Relaxed structures: SnSi3O8

One point defect at a time was put into SnSi3O8: O vacancy (site 2 of 3); Si vacancy (site 1 of 2). The perfect cell has 36 atoms. Its lattice was held, and the atoms relaxed.

A neutral O vacancy (site 2 of 3) in SnSi3O8 (Immm), 36-atom cell, relaxed in r2SCAN (VASP):
{"group": "Imm2", "cell": {"a": 6.039, "b": 16.935, "c": 6.248}, "sites": [["O", "2a", 0, 0, 0.3263], ["O", "2a", 0, 0, 0.6979], ["O", "2b", 0, 0.5, 0.3376], ["O", "4d", 0, 0.1644, 0.6892], ["O", "4d", 0, 0.1659, 0.3281], ["O", "4d", 0, 0.3326, 0.6735], ["O", "4d", 0, 0.3334, 0.3062], ["O", "8e", 0.2004, 0.4115, 0.0041], ["O", "8e", 0.2029, 0.261, 0.0029], ["O", "8e", 0.2046, 0.0741, 0.0088], ["Si", "2a", 0, 0, 0.9836], ["Si", "4d", 0, 0.0832, 0.5061], ["Si", "4d", 0, 0.2455, 0.5102], ["Si", "4d", 0, 0.3379, 0.0187], ["Si", "4d", 0, 0.4148, 0.4771], ["Sn", "2b", 0, 0.5, 0.8704], ["Sn", "4d", 0, 0.1681, 0.0107]]}

A neutral O vacancy (site 2 of 3) in SnSi3O8 (Immm), 36-atom cell, relaxed in PBEsol (VASP):
{"group": "Imm2", "cell": {"a": 6.058, "b": 16.984, "c": 6.256}, "sites": [["O", "2a", 0, 0, 0.3241], ["O", "2a", 0, 0, 0.6977], ["O", "2b", 0, 0.5, 0.3377], ["O", "4d", 0, 0.1645, 0.6888], ["O", "4d", 0, 0.1659, 0.328], ["O", "4d", 0, 0.3327, 0.6761], ["O", "4d", 0, 0.3328, 0.3071], ["O", "8e", 0.2003, 0.4117, 0.0046], ["O", "8e", 0.2029, 0.2609, 0.0024], ["O", "8e", 0.205, 0.0741, 0.01], ["Si", "2a", 0, 0, 0.9876], ["Si", "4d", 0, 0.0831, 0.5065], ["Si", "4d", 0, 0.2459, 0.509], ["Si", "4d", 0, 0.3378, 0.0146], ["Si", "4d", 0, 0.4146, 0.4773], ["Sn", "2b", 0, 0.5, 0.8689], ["Sn", "4d", 0, 0.1681, 0.0103]]}

A neutral Si vacancy (site 1 of 2) in SnSi3O8 (Immm), 36-atom cell, spin-polarized, relaxed in r2SCAN (VASP):
35
Lattice="-4.2704 4.2704 0 -4.418 -4.418 0 -4.3442 -0.0738 8.4677" pbc="T T T"
O -7.272 1.269 0.056
O -5.687 2.854 0.056
O -3.485 -0.933 1.263
O -5.203 0.785 1.263
Si -6.553 -2.283 1.39
Si -6.479 2.061 1.407
O -5.285 -3.551 1.523
O -7.821 -1.015 1.523
O -5.755 -1.485 2.661
O -2.934 1.337 2.661
Si -8.688 -0.148 2.766
O -7.287 1.254 2.81
O -5.672 2.869 2.81
Sn -4.344 -0.074 2.853
O -7.859 -0.977 3.988
O -9.518 0.682 3.988
Si -6.479 2.061 4.256
O -3.481 -0.937 4.41
O -5.207 0.789 4.41
O -10.103 -1.562 5.638
Sn -8.688 -0.148 5.609
O -7.274 1.267 5.638
Si -4.344 -0.074 5.673
O -7.463 -3.192 5.935
O -5.644 -1.373 5.935
O -5.232 0.814 6.914
O -7.727 3.309 6.914
Si -6.479 2.061 7.014
Si -6.553 -2.283 7.117
O -7.828 -1.008 7.215
O -9.549 0.713 7.215
O -10.078 -1.538 8.427
O -7.298 1.242 8.427
Si -8.688 -0.148 8.46
Sn -4.344 -0.074 8.452

A neutral Si vacancy (site 1 of 2) in SnSi3O8 (Immm), 36-atom cell, spin-polarized, relaxed in PBEsol (VASP):
35
Lattice="-4.2836 4.2836 0 -4.4237 -4.4237 0 -4.3536 -0.07 8.4919" pbc="T T T"
O -7.289 1.279 0.052
O -5.702 2.865 0.052
O -3.488 -0.935 1.26
O -5.219 0.795 1.26
Si -6.565 -2.282 1.407
Si -6.495 2.072 1.408
O -5.295 -3.553 1.534
O -7.836 -1.011 1.534
O -5.761 -1.477 2.682
O -2.946 1.337 2.682
Si -8.707 -0.14 2.786
O -7.307 1.26 2.822
O -5.684 2.883 2.822
Sn -4.354 -0.07 2.857
O -7.858 -0.99 3.995
O -9.557 0.71 3.995
Si -6.495 2.072 4.268
O -3.486 -0.937 4.422
O -5.221 0.797 4.422
Sn -8.707 -0.14 5.61
O -10.124 -1.557 5.654
Si -4.354 -0.07 5.692
O -7.29 1.277 5.654
O -7.482 -3.199 5.949
O -5.649 -1.365 5.949
O -5.248 0.824 6.94
O -7.743 3.319 6.94
Si -6.495 2.072 7.043
Si -6.565 -2.282 7.117
O -7.845 -1.002 7.227
O -9.57 0.722 7.227
O -10.097 -1.53 8.455
Si -8.707 -0.14 8.48
Sn -4.354 -0.07 8.477
O -7.317 1.25 8.455
